Relaxed structures: InN

Biaxial strain was applied to InN in the (001) plane. Positive strain is tensile. The atoms and the rest of the lattice relaxed, so that the only stress is the imposed one.

InN (Fm-3m), -1.5% biaxial strain in the (001) plane, relaxed in PBEsol (VASP):
{"group": "I4/mmm", "cell": {"a": 3.239, "c": 4.714}, "sites": [["In", "2a", 0, 0, 0], ["N", "2b", 0, 0, 0.5]]}

InN (Fm-3m), -0.75% biaxial strain in the (001) plane, relaxed in PBEsol (VASP):
{"group": "I4/mmm", "cell": {"a": 3.264, "c": 4.681}, "sites": [["In", "2a", 0, 0, 0], ["N", "2b", 0, 0, 0.5]]}

InN (Fm-3m), +0.75% biaxial strain in the (001) plane, relaxed in PBEsol (VASP):
{"group": "I4/mmm", "cell": {"a": 3.313, "c": 4.62}, "sites": [["In", "2a", 0, 0, 0], ["N", "2b", 0, 0, 0.5]]}

InN (Fm-3m), +1.5% biaxial strain in the (001) plane, relaxed in PBEsol (VASP):
{"group": "I4/mmm", "cell": {"a": 3.338, "c": 4.592}, "sites": [["In", "2a", 0, 0, 0], ["N", "2b", 0, 0, 0.5]]}

InN (Fm-3m), +1.5% biaxial strain in the (001) plane, other dimensions held, relaxed in PBEsol (VASP):
{"group": "I4/mmm", "cell": {"a": 3.338, "c": 4.65}, "sites": [["In", "2a", 0, 0, 0], ["N", "2b", 0, 0, 0.5]]}
